Relaxed structures: WFe5Al4

Films of WFe5Al4 were cut with (110) or (101) faces. Each has the bulk's composition, and bare surfaces. Indices refer to the conventional cell of the ordered crystal (P4/mmm). On the cubic axes of the simpler crystal in which Al and W aren't told apart, (110) is of the type {110} and (101) is of the type {510}. The in-plane lattice was held at the bulk's, and all atoms relaxed.

WFe5Al4 (P4/mmm), spin-polarized, relaxed in r2SCAN:
{"group": "P4/mmm", "cell": {"a": 3.049, "c": 13.761}, "sites": [["Al", "2g", 0, 0, 0.2026], ["Al", "2g", 0, 0, 0.4009], ["Fe", "1d", 0.5, 0.5, 0.5], ["Fe", "2h", 0.5, 0.5, 0.1068], ["Fe", "2h", 0.5, 0.5, 0.3021], ["W", "1a", 0, 0, 0]]}

The (110) surface of WFe5Al4 (P4/mmm), 8.1 Å film, spin-polarized, relaxed in r2SCAN:
40
Lattice="14.0901 0 0 0 4.1429 0 0 0 19.1005" pbc="T T F"
Al 5.666 2.071 5.732
Al 8.424 2.071 5.732
Al 2.841 2.071 5.96
Al 11.249 2.071 5.96
W 0 2.071 6.429
Fe 1.52 0 6.517
Fe 4.381 0 6.508
Fe 7.045 0 6.481
Fe 9.709 0 6.508
Fe 12.57 0 6.517
Fe 4.459 2.071 8.026
Fe 7.045 2.071 7.954
Fe 9.631 2.071 8.026
Fe 1.579 2.071 8.326
Fe 12.511 2.071 8.326
W 0 0 8.569
Al 2.965 0 8.651
Al 5.712 0 8.738
Al 8.378 0 8.738
Al 11.125 0 8.651
Al 2.965 2.071 10.45
Al 5.712 2.071 10.362
Al 8.378 2.071 10.362
Al 11.125 2.071 10.45
W 0 2.071 10.531
Fe 1.579 0 10.774
Fe 12.511 0 10.774
Fe 4.459 0 11.074
Fe 7.045 0 11.146
Fe 9.631 0 11.074
Fe 1.52 2.071 12.584
Fe 4.381 2.071 12.592
Fe 7.045 2.071 12.619
Fe 9.709 2.071 12.592
Fe 12.57 2.071 12.584
W 0 0 12.671
Al 2.841 0 13.141
Al 11.249 0 13.141
Al 5.666 0 13.368
Al 8.424 0 13.368

The (110) surface of WFe5Al4 (P4/mmm), 8.1 Å film, spin-polarized, relaxed in PBEsol:
40
Lattice="14.2657 0 0 0 4.067 0 0 0 19.1005" pbc="T T F"
Al 2.811 2.033 6.292
Al 5.702 2.033 6.303
Al 8.564 2.033 6.303
Al 11.455 2.033 6.292
W 0 2.033 6.371
Fe 1.421 0 6.595
Fe 4.311 0 6.647
Fe 9.955 0 6.647
Fe 12.845 0 6.595
Fe 7.133 0 6.686
Fe 4.257 2.033 8.392
Fe 7.133 2.033 8.366
Fe 10.009 2.033 8.392
W 0 0 8.482
Fe 1.383 2.033 8.473
Fe 12.883 2.033 8.473
Al 2.863 0 8.609
Al 11.403 0 8.609
Al 5.699 0 8.682
Al 8.567 0 8.682
Al 5.699 2.033 10.419
Al 8.567 2.033 10.419
Al 2.863 2.033 10.492
Al 11.403 2.033 10.492
Fe 1.383 0 10.627
Fe 12.883 0 10.627
W 0 2.033 10.619
Fe 4.257 0 10.708
Fe 7.133 0 10.734
Fe 10.009 0 10.708
Fe 7.133 2.033 12.414
Fe 1.421 2.033 12.506
Fe 4.311 2.033 12.454
Fe 9.955 2.033 12.454
Fe 12.845 2.033 12.506
W 0 0 12.729
Al 2.811 0 12.809
Al 5.702 0 12.798
Al 8.564 0 12.798
Al 11.455 0 12.809

The (101) surface of WFe5Al4 (P4/mmm), 11.3 Å film, spin-polarized, relaxed in r2SCAN (doubtful):
40
Lattice="14.3912 0 0 0 2.9295 0 0 0 23.7193" pbc="T T F"
Al 8.337 0 6.316
Fe 1.313 1.465 6.377
Fe 3.975 1.465 6.794
Al 11.212 0 7.007
Fe 6.488 1.465 7.185
W 14.027 0 7.512
Fe 9.497 1.465 7.881
Al 2.335 0 8.204
Al 5.053 0 8.665
Fe 12.28 1.465 8.664
Al 7.775 0 8.94
Fe 0.611 1.465 9.31
Al 10.479 0 9.693
Fe 3.389 1.465 9.877
Fe 6.273 1.465 10.358
W 13.302 0 10.473
Fe 8.684 1.465 10.86
Al 1.732 0 11.06
Al 4.505 0 11.487
Fe 11.487 1.465 11.494
Al 7.077 0 12.232
Fe 0.094 1.465 12.225
Al 9.849 0 12.659
Fe 2.898 1.465 12.859
W 12.67 0 13.246
Fe 5.308 1.465 13.362
Fe 8.192 1.465 13.842
Al 1.102 0 14.026
Fe 10.971 1.465 14.409
Al 3.807 0 14.779
Al 6.528 0 15.054
Fe 13.693 1.465 15.055
Al 9.246 0 15.515
Fe 2.084 1.465 15.838
W 11.946 0 16.208
Fe 5.093 1.465 16.534
Al 0.369 0 16.712
Fe 7.607 1.465 16.925
Fe 10.268 1.465 17.342
Al 3.244 0 17.403
